Relaxed structures: Mg2Hg4Se3Te3

In Mg2Hg4Se3Te3, one Hg atom in 12 (site 3 of 4) was replaced by Al or Cd. All runs used one cell of 36 atoms, in which the atoms and the lattice relaxed.

Al substituting for Hg (site 3 of 4) in Mg2Hg4Se3Te3 (P1), 1 in 12, relaxed in r2SCAN:
36
Lattice="1.9672 4.5066 -8.6428 9.6363 6.7701 0.0739 9.6302 -6.7613 0.0663" pbc="T T T"
Mg 2.109 4.492 -8.536
Mg 11.675 2.272 -8.405
Se 6.347 2.233 -7.582
Se 6.385 6.762 -7.464
Se 16.012 4.53 -7.447
Hg 7.804 0.013 -7.207
Hg 7.778 4.473 -7.234
Hg 17.437 2.266 -7.094
Se 12.771 6.773 -6.207
Se 12.741 -2.25 -6.079
Mg 4.394 2.259 -5.906
Se 12.611 2.267 -5.889
Mg 14.029 -0.033 -5.763
Mg 14.043 4.558 -5.786
Te 9.301 0.137 -4.661
Te 9.269 4.355 -4.685
Te 18.863 2.28 -4.621
Hg 10.779 6.733 -4.295
Al 10.803 2.261 -4.201
Hg 10.794 -2.237 -4.092
Te 5.435 2.262 -3.29
Te 15.197 -0.007 -3.223
Te 15.211 4.534 -3.244
Hg 7.138 0.078 -2.792
Hg 7.14 4.445 -2.764
Hg 16.822 2.253 -2.701
Se 11.616 2.263 -1.923
Se 1.932 0.001 -1.76
Se 11.609 -2.264 -1.521
Hg 13.114 4.613 -1.403
Hg 13.145 -0.07 -1.337
Hg 3.419 2.203 -1.312
Te 8.181 -4.514 -0.168
Te 8.176 0.036 -0.197
Te 8.183 4.511 -0.19
Mg 9.816 2.276 0.019

Al substituting for Hg (site 3 of 4) in Mg2Hg4Se3Te3 (P1), 1 in 12, relaxed in PBEsol:
36
Lattice="1.9928 4.4869 -8.5677 9.5686 6.7358 0.0268 9.5653 -6.731 0.0228" pbc="T T T"
Mg 2.145 4.472 -8.488
Mg 11.639 2.256 -8.4
Se 6.359 2.226 -7.525
Se 15.954 4.497 -7.44
Se 6.395 6.741 -7.418
Hg 7.795 0.012 -7.182
Hg 7.77 4.459 -7.199
Hg 17.378 2.257 -7.119
Se 12.726 6.736 -6.186
Se 12.698 -2.238 -6.071
Se 12.557 2.252 -5.892
Mg 13.979 -0.02 -5.756
Mg 4.417 2.248 -5.843
Mg 13.99 4.517 -5.777
Te 9.234 0.127 -4.652
Te 9.216 4.353 -4.675
Te 18.741 2.26 -4.644
Hg 10.739 6.706 -4.35
Hg 10.742 -2.222 -4.186
Al 10.739 2.249 -4.223
Te 15.098 -0.013 -3.212
Te 5.415 2.248 -3.234
Te 15.117 4.508 -3.235
Hg 7.094 0.069 -2.804
Hg 16.693 2.238 -2.762
Hg 7.096 4.428 -2.795
Se 11.562 2.248 -1.937
Se 1.941 0.005 -1.787
Se 11.526 -2.255 -1.618
Hg 13.01 -0.063 -1.376
Hg 12.991 4.571 -1.442
Hg 3.366 2.212 -1.311
Te 8.12 -4.501 -0.201
Te 8.113 0.031 -0.221
Te 8.121 4.488 -0.226
Mg 9.741 2.26 -0.023

Cd substituting for Hg (site 3 of 4) in Mg2Hg4Se3Te3 (P1), 1 in 12, relaxed in r2SCAN:
36
Lattice="2.0342 4.4878 -8.7119 9.6515 6.7313 -0.0025 9.6504 -6.7297 -0.0015" pbc="T T T"
Mg 11.826 2.246 -8.639
Mg 2.178 4.486 -8.638
Mg 11.833 6.731 -8.647
Se 6.481 2.245 -7.601
Se 16.143 4.489 -7.605
Se 6.488 6.729 -7.608
Hg 7.969 0.004 -7.279
Hg 17.624 2.24 -7.283
Hg 7.969 4.487 -7.278
Se 12.837 6.73 -6.254
Se 12.835 -2.239 -6.248
Se 12.838 2.245 -6.241
Mg 14.147 -0.003 -5.975
Mg 4.481 2.245 -5.968
Mg 14.147 4.494 -5.975
Te 9.221 0.042 -4.734
Te 18.866 2.248 -4.735
Te 9.222 4.449 -4.734
Hg 10.832 -2.219 -4.367
Hg 10.831 6.712 -4.379
Cd 10.938 2.245 -4.333
Te 15.133 -0.002 -3.348
Te 5.473 2.244 -3.344
Te 15.132 4.492 -3.348
Hg 7.112 0.006 -2.857
Hg 16.758 2.245 -2.854
Hg 7.113 4.482 -2.857
Se 11.629 -2.243 -1.753
Se 1.974 0 -1.76
Se 11.645 2.244 -1.752
Hg 13.12 -0.014 -1.398
Hg 3.45 2.239 -1.403
Hg 13.117 4.507 -1.399
Te 8.187 -4.487 -0.274
Te 8.186 0.001 -0.276
Te 8.189 4.486 -0.278

Cd substituting for Hg (site 3 of 4) in Mg2Hg4Se3Te3 (P1), 1 in 12, relaxed in PBEsol:
36
Lattice="2.0115 4.4475 -8.6535 9.6158 6.6695 0.0136 9.6142 -6.6671 0.0162" pbc="T T T"
Mg 11.772 2.226 -8.564
Mg 2.16 4.446 -8.581
Mg 11.774 6.67 -8.569
Se 6.453 2.224 -7.56
Se 6.464 6.668 -7.56
Se 16.079 4.451 -7.545
Hg 7.919 0.006 -7.221
Hg 17.533 2.225 -7.206
Hg 7.918 4.443 -7.219
Se 12.764 -2.217 -6.167
Se 12.766 2.226 -6.162
Se 12.766 6.67 -6.172
Mg 14.093 0 -5.901
Mg 4.466 2.225 -5.913
Mg 14.093 4.453 -5.902
Te 9.171 0.035 -4.699
Te 18.783 2.228 -4.685
Te 9.171 4.417 -4.7
Hg 10.788 -2.203 -4.311
Cd 10.865 2.226 -4.293
Hg 10.788 6.656 -4.318
Te 15.08 0 -3.28
Te 5.456 2.224 -3.294
Te 15.081 4.451 -3.281
Hg 7.095 0.006 -2.834
Hg 16.709 2.225 -2.819
Hg 7.095 4.441 -2.834
Se 1.98 0 -1.763
Se 11.597 -2.221 -1.741
Se 11.601 2.224 -1.743
Hg 13.053 -0.005 -1.361
Hg 3.429 2.221 -1.374
Hg 13.052 4.455 -1.363
Te 8.141 -4.446 -0.265
Te 8.14 0 -0.265
Te 8.143 4.446 -0.266
